Computed properties of FeSbS4 (P3m1)

FeSbS4 was built from FeNbS4 (P3m1; itself made from SnS2 by substitution) by replacing Nb by Sb.

PBE+D3(BJ): plane-wave DFT (VASP), gave the structure

Computing times, on virtual CPUs of a shared server
Method | k-points | One run
PBE+D3(BJ) (VASP) | 14×14×4 | 3.7 min on 2 CPUs
r2SCAN+rVV10 (VASP) | 14×14×4 | 12 min on 4 CPUs
One run is the wall time to compute the 6-atom cell from scratch, at fixed geometry with those k-points, plus any analysis of its bands, orbitals and charges, which differs between methods.

The density of states is a broadened average over interpolated bands, and can be 20% or more from the value at the Fermi level itself. The formation energy's elemental references include the S8 molecule. Bulk FeSbS4 was computed with parallel spins. At its relaxed geometry under PBE+D3(BJ), the lower of two antiparallel starts ends about 30 meV per magnetic atom lower, so the moment, gap and stability given are not the ground state's.

Property | PBE+D3(BJ)
Formation energy (eV/atom) | −0.246
Spin moment per atom (μB) | 0.30
Volume per atom (Å³) | 18.93
Density of states at E_F (states/eV per atom) | 0.92

It has no band gap in PBE+D3(BJ), and the states at the Fermi level are mainly Fe d and S p.

The crystal is trigonal (P3m1). Its primitive cell in POSCAR format:
FeSbS4
1.0
3.4966 0 0
-1.7483 3.0282 0
0 0 10.7256
S Fe Sb
4 1 1
Direct
0.6667 0.3333 0.7757
0.3333 0.6667 0.2315
0 0 0.021
0 0 0.4714
0.6667 0.3333 0.1265
0.3333 0.6667 0.6239